Relaxed structures: BaLa2O2

Films of BaLa2O2 were cut with (100) or (101) faces. Each has the bulk's composition, and bare surfaces. Indices refer to the conventional cell of the ordered crystal (I4/mmm). The in-plane lattice was held at the bulk's, and all atoms relaxed.

The (100) surface of BaLa2O2 (I4/mmm), 8.3 Å film, relaxed in r2SCAN (VASP):
20
Lattice="19.834 0 0 0 4.1846 0 0 0 19.2241" pbc="T T F"
Ba 9.917 2.092 5.965
O 4.138 0 6.76
O 15.696 0 6.76
La 3.24 2.092 6.891
La 16.594 2.092 6.891
La 5.886 0 8.34
La 13.948 0 8.34
O 4.821 2.092 8.585
O 15.013 2.092 8.585
Ba 0 0 9.408
Ba 9.917 2.092 9.816
O 5.096 0 10.639
O 14.738 0 10.639
La 4.031 2.092 10.884
La 15.803 2.092 10.884
La 6.677 0 12.333
La 13.157 0 12.333
O 5.779 2.092 12.464
O 14.055 2.092 12.464
Ba 0 0 13.259

The (100) surface of BaLa2O2 (I4/mmm), 8.3 Å film, relaxed in PBEsol (Quantum ESPRESSO):
20
Lattice="19.1905 0 0 0 4.1494 0 0 0 19.2241" pbc="T T F"
Ba 9.595 2.075 5.881
O 3.765 0 6.837
O 15.426 0 6.837
La 2.866 2.075 7.037
La 16.325 2.075 7.037
La 5.606 0 8.282
La 13.585 0 8.282
O 4.569 2.075 8.611
O 14.622 2.075 8.611
Ba 0 0 9.617
Ba 9.595 2.075 9.607
O 5.026 0 10.613
O 14.164 0 10.613
La 3.99 2.075 10.942
La 15.201 2.075 10.942
La 6.73 0 12.187
La 12.461 0 12.187
O 5.831 2.075 12.387
O 13.36 2.075 12.387
Ba 0 0 13.343
